Relaxed structures: Ga3P2As

Films of Ga3P2As with (010) faces were cut to different thicknesses. Each has the bulk's composition, and bare surfaces. Indices refer to the conventional cell of the ordered crystal (Cm). On the cubic axes of the simpler crystal in which P and As aren't told apart, (010) is of the type {110}. The in-plane lattice was held at the bulk's, and all atoms relaxed.

The (010) surface of Ga3P2As (Cm), 5.8 Å film, relaxed in PBEsol (VASP):
12
Lattice="6.7482 0 0 -2.248 6.3606 0 0 0 16.9088" pbc="T T F"
As 4.528 3.955 6.212
P 2.249 0.795 6.343
Ga 2.388 3.048 6.885
Ga -2.077 6.275 6.885
Ga 3.19 0.13 8.454
P 5.462 0.907 8.454
Ga 5.455 3.3 8.454
P 0.966 4.09 8.454
Ga 2.388 3.048 10.024
Ga -2.077 6.275 10.024
P 2.249 0.795 10.566
As 4.528 3.955 10.697

The (010) surface of Ga3P2As (Cm), 11.7 Å film, relaxed in PBEsol (VASP):
24
Lattice="6.7482 0 0 -2.248 6.3606 0 0 0 22.7518" pbc="T T F"
As 4.561 3.928 6.172
P 2.295 0.767 6.383
Ga 2.483 3 6.988
Ga -1.996 6.201 6.969
Ga 5.577 3.211 8.31
Ga 3.301 0.056 8.405
P 5.539 0.854 8.461
P 1.04 4.038 8.491
As 4.437 4.014 10.345
Ga 6.698 0.091 10.388
P 2.187 0.842 10.369
Ga 2.125 3.211 10.443
Ga 3.249 0.031 12.308
As 5.561 0.834 12.407
Ga 5.574 3.271 12.363
P 1.063 4.023 12.383
P 2.164 0.857 14.261
Ga 2.177 3.236 14.347
P 4.415 4.034 14.29
Ga 6.701 0.031 14.442
Ga -0.872 3.021 15.782
Ga 1.359 6.18 15.764
P 1.171 3.948 16.369
As 5.685 0.748 16.58

The (010) surface of Ga3P2As (Cm), 17.5 Å film, relaxed in PBEsol (VASP):
36
Lattice="6.7482 0 0 -2.248 6.3606 0 0 0 28.5948" pbc="T T F"
As 4.586 3.907 6.171
P 2.323 0.752 6.391
Ga 2.505 2.987 6.991
Ga -1.972 6.184 6.952
Ga 5.597 3.197 8.316
Ga 3.322 0.042 8.418
P 5.561 0.839 8.437
P 1.061 4.023 8.497
Ga -0.02 0.071 10.349
P 2.213 0.824 10.389
Ga 2.153 3.194 10.443
As 4.464 3.996 10.354
Ga 3.272 0.019 12.346
As 5.573 0.825 12.345
Ga 5.595 3.251 12.383
P 1.075 4.013 12.38
P 2.204 0.83 14.297
Ga 2.211 3.213 14.297
P 4.451 4.002 14.297
Ga 4.503 6.351 14.297
Ga 3.272 0.019 16.248
Ga 5.595 3.251 16.212
P 1.075 4.013 16.215
As 5.573 0.825 16.25
Ga -0.02 0.071 18.246
P 2.213 0.824 18.206
Ga 2.153 3.194 18.152
As 4.464 3.996 18.241
P 1.061 4.023 20.098
Ga 3.322 0.042 20.177
P 5.561 0.839 20.158
Ga 5.597 3.197 20.279
Ga 2.505 2.987 21.604
Ga -1.972 6.184 21.642
P 2.323 0.752 22.203
As 4.586 3.907 22.424
